Crystal record: Tl2SeSO5 (P1)

Tl2SeSO5 was built from Cs2Se2O5 (P1) by replacing 50% of the Se by S in an ordered pattern, then replacing Cs by Tl.

Method
Structure relaxed by HSE06 in our DFT code. Also run on that structure: G0W0@HSE06 (VASP).

Computing times, on virtual CPUs of a shared AMD EPYC server
Method | k-points | One run
HSE06 (our DFT code) | 3×3×2 | 50 s on 1 CPU
r2SCAN (our DFT code) | 5×5×4 | 78 s on 1 CPU
r2SCAN+rVV10 (our DFT code) | 5×5×4 | 42 s on 1 CPU
DD-r2SCANH (VASP) | 3×3×2 | not given
G0W0@HSE06 (VASP) | 2×3×2 | not given
evGW0@r2SCAN (VASP) | 2×3×2 | not given
G0W0+BSE (VASP) | 6×6×4 | not given
One run is the wall time to compute the 9-atom cell from scratch, at fixed geometry with those k-points, plus any analysis of its bands, orbitals and charges, which differs between methods. One run of DD-r2SCANH (VASP) leaves out the run for its permittivity. Semilocal runs correct the energies, forces and stresses of HSE06 (our DFT code) for a coarse k-mesh, and a single run's time leaves them out. The time of a method with +BSE in its name includes its semilocal bands and screening, but not the run whose gap it borrows.

An atom moved by 1.0 Å as the cell relaxed, so its bonds may not be those that it was built with. The cell's proportions changed by 29% as it relaxed. The G0W0@HSE06 k-mesh misses a band edge, which was reached by a step of 0.15 eV along the r2SCAN bands. Spin-orbit coupling is left out of the properties listed below, though the crystal holds Tl. The formation energy's elemental references include the S8 molecule. The HSE06 k-mesh is coarse, which can put its gap about 0.05 eV off.

Structure
{"space_group": "P1 (No. 1)", "abc_angstrom": [4.81, 5.75, 7.618], "angles": [110.53, 106.64, 92.22], "sites": [["O", "1a", 0.6997, 0.5402, 0.042], ["O", "1a", 0.2646, 0.7446, 0.8867], ["O", "1a", 0.4775, 0.1225, 0.3836], ["O", "1a", 0.6706, 0.9822, 0.6547], ["O", "1a", 0.3163, 0.2805, 0.6704], ["S", "1a", 0.6154, 0.2059, 0.5998], ["Se", "1a", 0.3436, 0.4845, 0.926], ["Tl", "1a", 0.8911, 0.0178, 0.0741], ["Tl", "1a", 0.071, 0.6992, 0.514]]}

Stability
At 0 K, HSE06 finds no imaginary vibration at the zone centre.

Properties
Method | Band gap (eV) | Formation energy (eV/atom) | Volume per atom (Å³)
HSE06 | 4.15 | −0.914 | 20.75
G0W0@HSE06 | 5.33 | n/a | n/a

In HSE06 the gap is indirect. The self-consistent evGW0@r2SCAN in the program VASP gives a band gap of 5.15 eV. Local-orbital LDA in the program CP2K disagrees on the volume per atom, giving 17.44 Å³. r2SCAN+rVV10 in our DFT code disagrees on the volume per atom, giving 18.15 Å³. TASK in the program GPAW has no result, as it didn't converge within the allowed steps. The machine-learned potential MACE-MPA-0 has no result, as it relaxes the crystal to another structure. Excitons were added by the Bethe-Salpeter equation (G0W0+BSE, in VASP), on PBEsol bands moved rigidly to the gap of G0W0@HSE06. In tests, such excitons' binding energies lay up to 35% above those of published calculations. The ions are held still. In a polar crystal their screening weakens the real binding, at times severalfold if it is well under 1 eV. The equation's k-mesh and limited bands can put its refractive index 5% off, or 10% near the absorption edge. Too narrow a borrowed gap puts the excitons too low by as much, and an index too high. In G0W0+BSE, the lowest direct exciton's binding energy is 1.13 eV, the lowest bright exciton's energy is 4.47 eV and the mean refractive index at 589 nm is 1.96. The binding energy counts from the smallest direct gap, and that exciton is bright.